Relaxed structures: Sb2O3

A uniaxial stress strained Sb2O3 along [001]. Positive strain is tensile. The atoms and the rest of the lattice relaxed, so that the only stress is the imposed one.

Sb2O3 (Pccn), relaxed in PBEsol (VASP):
{"group": "Pccn", "cell": {"a": 4.904, "b": 12.262, "c": 5.381}, "sites": [["O", "4c", 0.25, 0.25, 0.4975], ["O", "8e", 0.1439, 0.0563, 0.1521], ["Sb", "8e", 0.0366, 0.1273, 0.8213]]}

Sb2O3 (Pccn), -0.75% uniaxial strain along [001], relaxed in PBEsol (VASP):
{"group": "Pccn", "cell": {"a": 4.919, "b": 12.256, "c": 5.341}, "sites": [["O", "4c", 0.25, 0.25, 0.4986], ["O", "8e", 0.1428, 0.0564, 0.1539], ["Sb", "8e", 0.0365, 0.1274, 0.8205]]}

Sb2O3 (Pccn), -1.5% uniaxial strain along [001], relaxed in PBEsol (VASP):
{"group": "Pccn", "cell": {"a": 4.935, "b": 12.254, "c": 5.301}, "sites": [["O", "4c", 0.25, 0.25, 0.4999], ["O", "8e", 0.1414, 0.0566, 0.156], ["Sb", "8e", 0.0365, 0.1275, 0.8197]]}

Sb2O3 (Pccn), -2.25% uniaxial strain along [001], relaxed in PBEsol (VASP) (doubtful):
{"group": "Pccn", "cell": {"a": 4.951, "b": 12.251, "c": 5.261}, "sites": [["O", "4c", 0.25, 0.25, 0.001], ["O", "8e", 0.1401, 0.0568, 0.1581], ["Sb", "8e", 0.0366, 0.1276, 0.8189]]}

Sb2O3 (Pccn), -2.25% uniaxial strain along [001], other dimensions held, relaxed in PBEsol (VASP):
{"group": "Pccn", "cell": {"a": 4.904, "b": 12.262, "c": 5.261}, "sites": [["O", "4c", 0.25, 0.25, 0.002], ["O", "8e", 0.1395, 0.0569, 0.1587], ["Sb", "8e", 0.0344, 0.1277, 0.8198]]}
